Relaxed structures: CuGaO2

The amount of Al in CuGaO2 was varied, by putting it in place of one Ga atom in cells of 32 and 16 atoms. In each cell the atoms and the lattice relaxed.

CuGaO2 (Pna21), relaxed in r2SCAN+SOC (our DFT code):
{"group": "Pna2_1", "cell": {"a": 5.348, "b": 6.491, "c": 5.422}, "sites": [["Cu", "4a", 0.0468, 0.8289, 0.5382], ["Ga", "4a", 0.0846, 0.3782, 0.4858], ["O", "4a", 0.0539, 0.3983, 0.8237], ["O", "4a", 0.08, 0.8656, 0.8987]]}

CuGaO2 (Pna21), relaxed in HSEsol (our DFT code):
{"group": "Pna2_1", "cell": {"a": 5.353, "b": 6.491, "c": 5.296}, "sites": [["Cu", "4a", 0.061, 0.8536, 0.5161], ["Ga", "4a", 0.0827, 0.3769, 0.4934], ["O", "4a", 0.0594, 0.4004, 0.8374], ["O", "4a", 0.0884, 0.8578, 0.8995]]}

CuGaO2 (Pna21), relaxed in LDA (CP2K):
{"group": "Pna2_1", "cell": {"a": 5.248, "b": 6.38, "c": 5.398}, "sites": [["Cu", "4a", 0.0611, 0.8393, 0.5325], ["Ga", "4a", 0.0874, 0.382, 0.4887], ["O", "4a", 0.0689, 0.3944, 0.831], ["O", "4a", 0.0736, 0.868, 0.8942]]}

Al substituting for Ga in CuGaO2 (Pna21), 12.5% Al, relaxed in r2SCAN (our DFT code):
32
Lattice="5.328 0.0142 5.4005 -5.3385 -0.0108 5.411 -5.3482 -6.4891 0.0032" pbc="T T T"
O -0.441 -0.875 0.576
Cu -2.978 -2.144 2.482
Cu -0.233 -1.156 2.524
Ga -3.132 -5.698 2.761
Ga -5.788 -4.03 2.77
O -4.922 -5.619 3.242
O -2.268 -4.108 3.235
O -2.369 -0.671 3.634
O 2.978 -0.646 3.643
O -5.052 -2.586 3.664
O 0.236 -2.599 3.745
Cu -5.105 -5.397 5.204
Cu 0.221 -5.369 5.236
Cu -7.745 -4.352 5.201
Cu -2.444 -4.355 5.184
Ga -4.893 -2.461 5.494
Al 0.441 -2.444 5.49
Ga -2.198 -0.808 5.465
Ga 3.098 -0.783 5.482
O -3.097 -2.38 5.95
O 2.161 -2.336 5.916
O -0.412 -0.941 5.937
O -8.292 -5.844 6.342
O -2.984 -5.813 6.355
O -5.638 -3.912 6.37
O -0.238 -3.829 6.353
Cu -2.919 -2.121 7.895
Cu -0.261 -1.064 7.913
Ga -3.138 -5.684 8.19
Ga -5.807 -4.027 8.206
O -2.254 -4.098 8.642
O -4.926 -5.609 8.679

Al substituting for Ga in CuGaO2 (Pna21), 12.5% Al, relaxed in PBEsol (our DFT code):
32
Lattice="5.317 0.0126 5.4037 -5.3276 -0.0122 5.4143 -5.3372 -6.4411 0.005" pbc="T T T"
O -0.422 -0.839 0.591
Cu -2.967 -2.114 2.465
Cu -0.223 -1.167 2.505
Ga -3.128 -5.668 2.774
Ga -5.776 -3.997 2.79
O -2.283 -4.052 3.247
O -4.927 -5.611 3.26
O -2.342 -0.688 3.632
O 3.003 -0.665 3.643
O -5.014 -2.547 3.668
O 0.248 -2.557 3.751
Cu -5.103 -5.34 5.186
Cu 0.218 -5.304 5.212
Cu -7.748 -4.335 5.185
Cu -2.454 -4.342 5.163
Ga -4.88 -2.451 5.513
Al 0.444 -2.434 5.509
Ga -2.192 -0.795 5.476
Ga 3.097 -0.77 5.496
O 2.175 -2.346 5.931
O -3.072 -2.392 5.964
O -0.397 -0.909 5.955
O -8.304 -5.783 6.343
O -3.001 -5.749 6.36
O -5.655 -3.908 6.371
O -0.253 -3.826 6.364
Cu -2.893 -2.091 7.876
Cu -0.252 -1.083 7.898
Ga -3.134 -5.649 8.207
Ga -5.8 -3.992 8.221
O -4.934 -5.596 8.695
O -2.265 -4.04 8.661

Al substituting for Ga in CuGaO2 (Pna21), 12.5% Al, relaxed in r2SCAN+SOC (our DFT code):
32
Lattice="5.3282 0.0144 5.3998 -5.3389 -0.0116 5.4106 -5.3491 -6.4891 0.0037" pbc="T T T"
O -0.442 -0.876 0.576
Cu -2.977 -2.146 2.484
Cu -0.232 -1.154 2.525
Ga -3.133 -5.698 2.761
Ga -5.789 -4.03 2.77
O -4.922 -5.619 3.242
O -2.269 -4.108 3.235
O -2.37 -0.671 3.634
O 2.978 -0.646 3.643
O -5.053 -2.586 3.663
O 0.235 -2.599 3.745
Cu -5.106 -5.399 5.204
Cu 0.219 -5.37 5.236
Cu -2.445 -4.355 5.184
Cu -7.748 -4.35 5.203
Ga -4.894 -2.462 5.493
Al 0.441 -2.445 5.489
Ga -2.199 -0.809 5.464
Ga 3.097 -0.783 5.48
O -3.098 -2.38 5.949
O 2.16 -2.336 5.915
O -0.413 -0.942 5.937
O -8.293 -5.845 6.341
O -2.985 -5.813 6.355
O -5.638 -3.913 6.369
O -0.238 -3.829 6.353
Cu -2.92 -2.123 7.895
Cu -0.26 -1.062 7.914
Ga -3.138 -5.684 8.189
Ga -5.808 -4.028 8.204
O -2.254 -4.098 8.641
O -4.927 -5.608 8.678

Al substituting for Ga in CuGaO2 (Pna21), 12.5% Al, relaxed in HSEsol (our DFT code):
32
Lattice="5.3338 0.009 5.2941 -5.3311 -0.0061 5.2913 -5.3414 -6.4706 -0.0031" pbc="T T T"
O -0.478 -0.911 0.548
Cu -3.06 -2.268 2.516
Cu -0.297 -1.014 2.558
Ga -3.111 -5.674 2.669
Ga -5.775 -4.028 2.679
O -4.872 -5.561 3.168
O -2.214 -4.141 3.169
O -5.021 -2.589 3.521
O -2.338 -0.66 3.5
O 0.292 -2.608 3.596
Cu -5.009 -5.524 5.194
Cu 0.31 -5.471 5.211
Cu -7.692 -4.173 5.204
Cu -2.308 -4.195 5.179
Ga -4.893 -2.441 5.339
Al 0.439 -2.437 5.339
Ga -2.205 -0.812 5.319
Ga 3.099 -0.786 5.329
O -3.132 -2.324 5.83
O 2.134 -2.287 5.793
O -0.444 -0.976 5.8
O -8.304 -5.836 6.142
O -2.989 -5.807 6.157
O -5.649 -3.888 6.168
O -0.271 -3.817 6.162
Cu -3.028 -2.266 7.845
Cu -0.323 -0.943 7.815
Ga -3.108 -5.671 7.979
Ga -5.777 -4.028 7.99
O -4.868 -5.558 8.483
O -2.201 -4.142 8.467
O -2.327 -0.645 8.797

Al substituting for Ga in CuGaO2 (Pna21), 25% Al, relaxed in r2SCAN (our DFT code):
16
Lattice="5.3179 0.0234 -0.0082 -0.0082 0.0014 5.3882 -0.028 -6.4629 -0.0016" pbc="T T T"
Al 0.44 -2.44 0.092
Ga 3.117 -0.793 0.054
O 2.162 -2.334 0.502
O 4.899 -0.921 0.547
O 2.354 -5.794 0.918
O 5.077 -3.803 0.943
Cu 2.353 -2.112 2.461
Cu 5.084 -1.091 2.521
Ga 2.182 -5.661 2.75
Ga 4.85 -3.976 2.763
O 0.397 -5.588 3.243
O 3.049 -4.066 3.203
O 2.978 -0.647 3.606
O 0.231 -2.591 3.737
Cu 0.201 -5.373 5.218
Cu 2.886 -4.315 5.157

Al substituting for Ga in CuGaO2 (Pna21), 25% Al, relaxed in PBEsol (our DFT code):
16
Lattice="5.306 0.0222 -0.0084 -0.0084 -0.0008 5.3952 -0.0268 -6.4144 0.001" pbc="T T T"
Al 0.445 -2.429 0.111
Ga 3.118 -0.776 0.061
O 2.181 -2.342 0.512
O 4.907 -0.888 0.565
O 2.327 -5.73 0.919
O 5.051 -3.802 0.951
Cu 2.366 -2.081 2.44
Cu 5.08 -1.114 2.502
Ga 2.173 -5.629 2.764
Ga 4.835 -3.943 2.783
O 3.022 -4.01 3.218
O 0.378 -5.578 3.262
O 2.995 -0.666 3.607
O 0.242 -2.548 3.75
Cu 2.856 -4.3 5.14
Cu 0.199 -5.306 5.197

Al substituting for Ga in CuGaO2 (Pna21), 25% Al, relaxed in r2SCAN+SOC (our DFT code):
16
Lattice="5.3176 0.0237 -0.0082 -0.0082 0.0007 5.3874 -0.0284 -6.4625 -0.0009" pbc="T T T"
Al 0.441 -2.44 0.092
Ga 3.117 -0.792 0.053
O 2.162 -2.332 0.502
O 4.899 -0.922 0.547
O 2.354 -5.793 0.918
O 5.077 -3.803 0.944
Cu 2.351 -2.114 2.462
Cu 5.084 -1.091 2.522
Ga 2.182 -5.661 2.749
Ga 4.848 -3.976 2.763
O 0.396 -5.589 3.242
O 3.048 -4.066 3.203
O 2.978 -0.648 3.605
O 0.231 -2.592 3.737
Cu 0.201 -5.375 5.218
Cu 2.886 -4.312 5.159

Al substituting for Ga in CuGaO2 (Pna21), 25% Al, relaxed in HSE06 (our DFT code) (doubtful: the cells may differ in a second way, such as a distortion that only some of them made, so their differences needn't come from the stated change):
16
Lattice="5.4365 0.0699 0.0143 0.0142 0.0129 5.2646 -0.0848 -6.561 -0.0156" pbc="T T T"
Al 0.414 -2.482 -0.004
Ga 3.13 -0.807 0.006
Cu 0.07 -5.76 0.14
O 2.111 -2.291 0.455
O 4.903 -1.001 0.516
O 2.337 -5.873 0.8
O 5.164 -3.818 0.819
Cu 2.224 -2.258 2.536
Ga 2.251 -5.691 2.636
Ga 4.965 -4.002 2.65
Cu 5.254 -0.741 2.671
O 3.188 -4.159 3.106
O 0.49 -5.555 3.182
O 3.086 -0.621 3.435
O 0.261 -2.63 3.512
Cu 3.05 -4.162 5.193

Al substituting for Ga in CuGaO2 (Pna21), 25% Al, relaxed in HSEsol (our DFT code) (doubtful: the cells may differ in a second way, such as a distortion that only some of them made, so their differences needn't come from the stated change):
16
Lattice="5.3649 0.0859 0.0165 0.0164 0.0215 5.2057 -0.1043 -6.4797 -0.0259" pbc="T T T"
Al 0.418 -2.456 -0.008
Cu 0.053 -5.692 0.137
O 2.102 -2.271 0.458
O 4.844 -0.967 0.523
O 2.261 -5.778 0.769
O 5.069 -3.759 0.807
Cu 2.154 -2.209 2.5
Ga 2.195 -5.611 2.596
Ga 4.875 -3.931 2.627
Cu 5.165 -0.692 2.607
O 3.111 -4.084 3.075
O 0.456 -5.49 3.171
O 3.06 -0.613 3.383
O 0.261 -2.584 3.458
Cu 3.072 -4.1 5.128
Ga 3.105 -0.762 5.209
